Computed properties of Ba2Mg6GaSi2 (Cm)

Ba2Mg6GaSi2 was built from Ba2Mg6Ge3 (P-62m) by replacing 66.7% of the Ge by Si in an ordered pattern, then rearranging the Si and Ge atoms into a pattern of space group Cm, then replacing Ge by Ga.

How was it computed?
We optimised the atoms and lattice with plane-wave r2SCAN in VASP, keeping the symmetry. For comparison we relaxed it with PBEsol (VASP) and the machine-learned potential SevenNet-l3i5.

Computing times, on virtual CPUs of a shared Intel Xeon server
Method | k-points | One run
r2SCAN (VASP) | 4×4×4 | 8 min on 16 CPUs
PBEsol (VASP) | 4×4×4 | 2.7 min on 8 CPUs
v2-sregTM (VASP) | 4×4×4 | 6.7 min on 8 CPUs
SevenNet-l3i5 | n/a | 1.1 s on 1 CPU
One run is the wall time to compute the 22-atom cell from scratch, at fixed geometry with those k-points, plus any analysis of its bands, orbitals and charges, which differs between methods.

The density of states is a broadened average over interpolated bands, and can be 20% or more from the value at the Fermi level itself.

Where are the atoms?
The crystal is monoclinic, Cm (No. 8), with a = 16.945 Å, b = 9.287 Å, c = 8.493 Å, β = 119.8°. Its sites are Mg 4b (0.1481, 0.251, 0.796), 4b (0.2502, 0.251, 0.205), 4b (0.3530, 0.249, 0.001), 2a (0.3987, 0, 0.295), 2a (0.8972, 0, 0.298), 2a (0.7480, 0, 0.700), 2a (0.2507, 0, 0.710), 2a (0.1048, 0, 0.997), 2a (0.6017, 0, 0.000); Si 2a (0.5671, 0, 0.636), 2a (0.0679, 0, 0.635), 2a (0.7491, 0, 0.362), 2a (0.4325, 0, 0.002); Ga 2a (0.2502, 0, 0.368), 2a (0.9327, 0, 0.999); Ba 4b (0.4171, 0.249, 0.666), 4b (0.0832, 0.252, 0.334).

What does the calculation predict?
Formation energy (eV/atom): r2SCAN gives −0.257, PBEsol gives −0.234, SevenNet-l3i5 gives −0.207
Volume per atom (Å³): r2SCAN gives 26.37, PBEsol gives 25.67, SevenNet-l3i5 gives 27.07
Bulk modulus (GPa): SevenNet-l3i5 gives 36
Density of states within 0.4 eV of E_F (states/eV per atom): r2SCAN gives 0.41, PBEsol gives 0.46

It has no band gap in r2SCAN.

What is known of its stability?
At 0 K, SevenNet-l3i5 finds no imaginary vibration in a supercell of 44 atoms.